Relaxed structures: CrRh2Se4

In CrRh2Se4, one Rh atom in 8 was replaced by Mn or Ir. All runs used one cell of 28 atoms, in which the atoms and the lattice relaxed.

Mn substituting for Rh in CrRh2Se4 (P-1), 1 in 8, spin-polarized, relaxed in r2SCAN:
28
Lattice="6.4662 1.8382 0.1162 -0.0022 -7.3453 -0.0013 -0.0782 -1.8383 -11.3931" pbc="T T T"
Cr -0.059 -1.843 -11.379
Se 4.591 -5.512 -11.154
Se 4.597 -1.835 -11.155
Rh 2.403 -5.51 -9.782
Mn 2.378 -1.847 -9.687
Se 0.172 -5.509 -8.772
Se -0.051 -1.836 -8.754
Se 3.014 -7.278 -8.184
Se 3.045 -3.747 -8.188
Rh 0.712 -7.362 -7.272
Rh 0.719 -3.658 -7.268
Se 5.017 -5.507 -5.757
Se 5.008 -1.834 -5.779
Cr 3.203 -7.317 -5.638
Cr 3.205 -3.698 -5.639
Se 1.366 -5.506 -5.529
Se 1.404 -1.838 -5.511
Rh 5.663 -3.677 -4.044
Rh 5.671 0.008 -4.047
Se 3.413 -3.677 -3.012
Se 3.421 0.007 -3.016
Se 6.247 -5.508 -2.51
Se 6.232 -1.835 -2.544
Rh 3.997 -5.506 -1.488
Rh 3.99 -1.837 -1.504
Se 1.786 -5.461 -0.16
Se 1.789 -1.883 -0.161
Cr 0.002 -3.668 -0.078

Mn substituting for Rh in CrRh2Se4 (P-1), 1 in 8, spin-polarized, relaxed in PBEsol:
28
Lattice="6.1723 1.822 -0.0086 -0.0008 -7.2852 0.0004 0.1404 -1.8207 -11.1402" pbc="T T T"
Se 4.587 -5.452 -10.977
Se 4.546 -1.83 -10.936
Rh 2.486 -5.461 -9.587
Mn 2.368 -1.843 -9.438
Se 6.222 0.004 -8.659
Se 0.226 -5.462 -8.626
Se 3.138 -7.266 -8.063
Se 3.193 -3.67 -8.061
Rh 0.838 -7.334 -7.173
Rh 0.854 -3.59 -7.18
Se 4.913 -5.47 -5.76
Se 4.907 -1.811 -5.771
Cr 3.181 -7.261 -5.569
Cr 3.191 -3.662 -5.58
Se 1.461 -5.458 -5.434
Se 1.495 -1.823 -5.395
Rh 5.511 -3.647 -4.05
Rh 5.508 0.006 -4.041
Se 3.247 -3.647 -3.057
Se 3.232 0.009 -3.064
Se 6.094 -5.461 -2.529
Se 6.079 -1.822 -2.54
Rh 3.808 -1.81 -1.555
Rh 3.817 -5.471 -1.54
Se 1.69 -5.459 -0.157
Se 1.684 -1.823 -0.162
Cr 6.137 -5.462 -0.015
Cr 6.159 -1.821 -0.037

Ir substituting for Rh in CrRh2Se4 (P-1), 1 in 8, spin-polarized, relaxed in r2SCAN:
28
Lattice="6.4343 1.8386 0.0725 0.0005 -7.3561 -0.0004 0.0005 -1.8396 -11.4095" pbc="T T T"
Cr 6.422 -3.686 -11.31
Se 4.627 -5.516 -11.187
Se 4.622 -1.842 -11.186
Rh 2.433 -5.518 -9.841
Ir 2.452 -1.84 -9.842
Se 0.202 -5.518 -8.768
Se 0.221 -1.839 -8.764
Se 3.003 -7.353 -8.319
Se 3.005 -3.683 -8.319
Rh 0.775 -7.351 -7.242
Rh 0.776 -3.684 -7.244
Se 5.019 -5.518 -5.818
Se 5.018 -1.84 -5.822
Cr 3.221 -3.672 -5.666
Cr 3.219 -0.007 -5.662
Se 1.425 -5.517 -5.507
Se 1.422 -1.84 -5.511
Rh 5.669 -3.677 -4.082
Rh 5.667 -0.002 -4.079
Se 3.427 -3.677 -3.041
Se 3.427 -0.001 -3.039
Se 6.233 -5.517 -2.563
Se 6.234 -1.841 -2.555
Rh 3.992 -5.517 -1.523
Rh 3.992 -1.84 -1.517
Se 1.808 -5.531 -0.156
Se 1.802 -1.825 -0.158
Cr 6.417 -5.511 0.07

Ir substituting for Rh in CrRh2Se4 (P-1), 1 in 8, spin-polarized, relaxed in PBEsol:
28
Lattice="6.1146 1.8371 -0.0976 0.0003 -7.3493 0.0002 0.2991 -1.837 -11.1734" pbc="T T T"
Cr 6.41 -7.341 -11.268
Cr 6.397 -3.683 -11.252
Se 4.717 -5.511 -11.054
Se 4.715 -1.837 -11.054
Rh 2.581 -5.513 -9.677
Ir 2.586 -1.839 -9.688
Se 0.334 -5.511 -8.648
Se 0.353 -1.836 -8.633
Se 3.15 -7.348 -8.169
Se 3.157 -3.678 -8.172
Rh 0.907 -7.337 -7.133
Rh 0.911 -3.684 -7.136
Se 4.898 -5.511 -5.849
Se 4.903 -1.839 -5.85
Cr 3.211 -3.664 -5.635
Cr 3.209 -0.011 -5.629
Se 1.523 -5.512 -5.407
Se 1.514 -1.836 -5.414
Rh 5.51 -3.676 -4.117
Rh 5.508 -0.002 -4.115
Se 3.253 -3.673 -3.122
Se 3.254 0.001 -3.12
Se 6.082 -5.512 -2.615
Se 6.079 -1.84 -2.611
Rh 3.829 -5.509 -1.62
Rh 3.823 -1.837 -1.617
Se 1.701 -5.514 -0.227
Se 1.694 -1.836 -0.229
